Monoclinic In8As2PSb5 from first principles

In8As2PSb5 was derived from In8P3Sb5 (Cm; itself made from InSb by substitution) by rearranging the P and Sb atoms into a pattern of space group Cm, then replacing 66.7% of the P by As in an ordered pattern.

We optimised the atoms and lattice with plane-wave r2SCAN in VASP, keeping the symmetry. For comparison we relaxed it with PBEsol (VASP) and the machine-learned potential PET-MAD-S 1.6+D3(BJ).

Computing times, on virtual CPUs of a shared Intel Xeon server
Method | k-points | One run
r2SCAN (VASP) | 6×6×2 | 3 min on 16 CPUs
PBEsol (VASP) | 6×6×2 | 3 min on 8 CPUs
HSE06 (VASP) | 3×3×1 | 4.7 min on 12 CPUs
HSEsol (VASP) | 3×3×1 | 4.8 min on 12 CPUs
PET-MAD-S 1.6+D3(BJ) | n/a | under 1 s on 1 CPU
One run is the wall time to compute the 16-atom cell from scratch, at fixed geometry with those k-points, plus any analysis of its bands, orbitals and charges, which differs between methods.

The formation energy's elemental references include orthorhombic P.

The crystal is monoclinic (Cm). Its primitive cell in fractional coordinates:
a, b, c = 7.799, 7.799, 15.592 Å; α, β, γ = 99.65°, 99.65°, 33.56°
As 0.8153 0.8153 0.4841
As 0.8094 0.8094 0.9655
P 0.3119 0.3119 0.7245
Sb 0.5612 0.5612 0.0956
Sb 0.3135 0.3135 0.2256
Sb 0.0671 0.0671 0.3548
Sb 0.5653 0.5653 0.6039
Sb 0.0609 0.0609 0.8477
In 0.9894 0.9894 0.0018
In 0.5046 0.5046 0.2565
In 0.9954 0.9954 0.5088
In 0.7593 0.7593 0.6398
In 0.4871 0.4871 0.7546
In 0.2551 0.2551 0.874
In 0.7532 0.7532 0.1204
In 0.2587 0.2587 0.3942

Method | Formation energy (eV/atom) | Volume per atom (Å³) | Bulk modulus (GPa)
r2SCAN | −0.267 | 32.26 | n/a
PBEsol | −0.093 | 31.77 | n/a
PET-MAD-S 1.6+D3(BJ) | −0.238 | 31.49 | 50

It has no band gap in r2SCAN.

At 0 K, PET-MAD-S 1.6+D3(BJ) finds no imaginary vibration in a supercell of 64 atoms.